Relaxed structures: HfSn2S6

In HfSn2S6, one S atom in 24 (site 1 of 3) was replaced by As or Br. All runs used one cell of 36 atoms, in which the atoms and the lattice relaxed.

HfSn2S6 (P-3m1), relaxed in r2SCAN+D3(BJ) (VASP):
{"group": "P-3m1", "cell": {"a": 3.646, "c": 17.775}, "sites": [["Hf", "1b", 0, 0, 0.5], ["S", "2d", "1/3", "2/3", 0.2502], ["S", "2d", "1/3", "2/3", 0.5799], ["S", "2d", "1/3", "2/3", 0.9147], ["Sn", "2c", 0, 0, 0.1678]]}

HfSn2S6 (P-3m1), relaxed in rev-vdW-DF2 (VASP):
{"group": "P-3m1", "cell": {"a": 3.663, "c": 17.633}, "sites": [["Hf", "1b", 0, 0, 0.5], ["S", "2d", "1/3", "2/3", 0.2521], ["S", "2d", "1/3", "2/3", 0.5811], ["S", "2d", "1/3", "2/3", 0.9169], ["Sn", "2c", 0, 0, 0.1676]]}

HfSn2S6 (P-3m1), relaxed in BEEF-vdW (VASP):
{"group": "P-3m1", "cell": {"a": 3.697, "c": 19.076}, "sites": [["Hf", "1b", 0, 0, 0.5], ["S", "2d", "1/3", "2/3", 0.0905], ["S", "2d", "1/3", "2/3", 0.4254], ["S", "2d", "1/3", "2/3", 0.7539], ["Sn", "2c", 0, 0, 0.1683]]}

As substituting for S (site 1 of 3) in HfSn2S6 (P-3m1), 1 in 24, spin-polarized, relaxed in r2SCAN+D3(BJ) (VASP):
{"group": "P3m1", "cell": {"a": 7.289, "c": 17.894}, "sites": [["As", "1a", 0, 0, 0.9278], ["Hf", "1b", "1/3", "2/3", 0.4993], ["Hf", "3d", 0.3334, 0.1667, 0.4993], ["S", "1a", 0, 0, 0.2508], ["S", "1a", 0, 0, 0.5788], ["S", "1c", "2/3", "1/3", 0.0868], ["S", "1c", "2/3", "1/3", 0.4198], ["S", "1c", "2/3", "1/3", 0.7502], ["S", "3d", 0, 0.5, 0.5787], ["S", "3d", 0.0011, 0.5005, 0.9134], ["S", "3d", 0.1666, 0.3333, 0.4197], ["S", "3d", 0.1674, 0.3347, 0.0873], ["S", "3d", 0.1687, 0.3373, 0.7467], ["S", "3d", 0.5006, 0.0011, 0.2512], ["Sn", "1b", "1/3", "2/3", 0.1701], ["Sn", "1b", "1/3", "2/3", 0.831], ["Sn", "3d", 0.3296, 0.1648, 0.8299], ["Sn", "3d", 0.3335, 0.1668, 0.1689]]}

As substituting for S (site 1 of 3) in HfSn2S6 (P-3m1), 1 in 24, spin-polarized, relaxed in rev-vdW-DF2 (VASP):
{"group": "P3m1", "cell": {"a": 7.321, "c": 17.712}, "sites": [["As", "1a", 0, 0, 0.9316], ["Hf", "1b", "1/3", "2/3", 0.499], ["Hf", "3d", 0.3334, 0.1667, 0.4992], ["S", "1a", 0, 0, 0.2523], ["S", "1a", 0, 0, 0.5801], ["S", "1c", "2/3", "1/3", 0.0839], ["S", "1c", "2/3", "1/3", 0.4184], ["S", "1c", "2/3", "1/3", 0.7488], ["S", "3d", 0.0002, 0.5001, 0.5799], ["S", "3d", 0.0009, 0.5004, 0.9164], ["S", "3d", 0.1666, 0.3331, 0.4182], ["S", "3d", 0.1674, 0.3347, 0.0842], ["S", "3d", 0.1689, 0.3379, 0.7451], ["S", "3d", 0.5007, 0.0014, 0.2529], ["Sn", "1b", "1/3", "2/3", 0.1697], ["Sn", "1b", "1/3", "2/3", 0.832], ["Sn", "3d", 0.3292, 0.1646, 0.8306], ["Sn", "3d", 0.3335, 0.1668, 0.1682]]}

As substituting for S (site 1 of 3) in HfSn2S6 (P-3m1), 1 in 24, spin-polarized, relaxed in BEEF-vdW (VASP):
{"group": "P3m1", "cell": {"a": 7.391, "c": 19.203}, "sites": [["As", "1a", 0, 0, 0.9227], ["Hf", "1b", "1/3", "2/3", 0.4993], ["Hf", "3d", 0.3334, 0.1667, 0.4992], ["S", "1a", 0, 0, 0.2467], ["S", "1a", 0, 0, 0.5733], ["S", "1c", "2/3", "1/3", 0.092], ["S", "1c", "2/3", "1/3", 0.4251], ["S", "1c", "2/3", "1/3", 0.7545], ["S", "3d", 0.0016, 0.5008, 0.9085], ["S", "3d", 0.1667, 0.3334, 0.4251], ["S", "3d", 0.167, 0.3339, 0.0923], ["S", "3d", 0.1688, 0.3377, 0.751], ["S", "3d", 0.5, 0.0001, 0.5733], ["S", "3d", 0.5002, 0.0005, 0.2469], ["Sn", "1b", "1/3", "2/3", 0.17], ["Sn", "1b", "1/3", "2/3", 0.8308], ["Sn", "3d", 0.3293, 0.1646, 0.8295], ["Sn", "3d", 0.3335, 0.1667, 0.1695]]}

Br substituting for S (site 1 of 3) in HfSn2S6 (P-3m1), 1 in 24, relaxed in r2SCAN+D3(BJ) (VASP):
{"group": "P3m1", "cell": {"a": 7.319, "c": 17.898}, "sites": [["Br", "1a", 0, 0, 0.9263], ["Hf", "1b", "1/3", "2/3", 0.4992], ["Hf", "3d", 0.3332, 0.1666, 0.4995], ["S", "1a", 0, 0, 0.252], ["S", "1a", 0, 0, 0.5788], ["S", "1c", "2/3", "1/3", 0.0885], ["S", "1c", "2/3", "1/3", 0.4206], ["S", "1c", "2/3", "1/3", 0.7408], ["S", "3d", 0.0004, 0.5002, 0.5788], ["S", "3d", 0.1656, 0.3312, 0.7489], ["S", "3d", 0.1666, 0.3332, 0.4204], ["S", "3d", 0.1673, 0.3346, 0.0889], ["S", "3d", 0.5004, 0.0008, 0.2525], ["S", "3d", 0.5022, 0.0045, 0.9117], ["Sn", "1b", "1/3", "2/3", 0.1716], ["Sn", "1b", "1/3", "2/3", 0.8324], ["Sn", "3d", 0.3336, 0.1668, 0.1706], ["Sn", "3d", 0.3464, 0.1732, 0.8254]]}

Br substituting for S (site 1 of 3) in HfSn2S6 (P-3m1), 1 in 24, relaxed in rev-vdW-DF2 (VASP):
{"group": "P3m1", "cell": {"a": 7.347, "c": 17.78}, "sites": [["Br", "1a", 0, 0, 0.9282], ["Hf", "1b", "1/3", "2/3", 0.499], ["Hf", "3d", 0.3332, 0.1666, 0.4993], ["S", "1a", 0, 0, 0.2543], ["S", "1a", 0, 0, 0.5798], ["S", "1c", "2/3", "1/3", 0.0868], ["S", "1c", "2/3", "1/3", 0.4193], ["S", "1c", "2/3", "1/3", 0.7384], ["S", "3d", 0.0005, 0.5003, 0.5797], ["S", "3d", 0.1659, 0.3319, 0.7465], ["S", "3d", 0.1666, 0.3332, 0.4191], ["S", "3d", 0.1676, 0.3352, 0.0874], ["S", "3d", 0.5007, 0.0014, 0.255], ["S", "3d", 0.5023, 0.0046, 0.9136], ["Sn", "1b", "1/3", "2/3", 0.1725], ["Sn", "1b", "1/3", "2/3", 0.8324], ["Sn", "3d", 0.3336, 0.1668, 0.1709], ["Sn", "3d", 0.3463, 0.1732, 0.825]]}

Br substituting for S (site 1 of 3) in HfSn2S6 (P-3m1), 1 in 24, relaxed in BEEF-vdW (VASP):
{"group": "P3m1", "cell": {"a": 7.425, "c": 19.212}, "sites": [["Br", "1a", 0, 0, 0.9231], ["Hf", "1b", "1/3", "2/3", 0.4992], ["Hf", "3d", 0.3333, 0.1666, 0.4994], ["S", "1a", 0, 0, 0.2476], ["S", "1a", 0, 0, 0.5732], ["S", "1c", "2/3", "1/3", 0.0934], ["S", "1c", "2/3", "1/3", 0.4259], ["S", "1c", "2/3", "1/3", 0.7456], ["S", "3d", 0.0001, 0.5, 0.2479], ["S", "3d", 0.0003, 0.5001, 0.5732], ["S", "3d", 0.1658, 0.3316, 0.7531], ["S", "3d", 0.1666, 0.3332, 0.4258], ["S", "3d", 0.1673, 0.3347, 0.0937], ["S", "3d", 0.502, 0.004, 0.907], ["Sn", "1b", "1/3", "2/3", 0.1712], ["Sn", "1b", "1/3", "2/3", 0.8321], ["Sn", "3d", 0.3335, 0.1667, 0.1707], ["Sn", "3d", 0.3466, 0.1733, 0.8256]]}
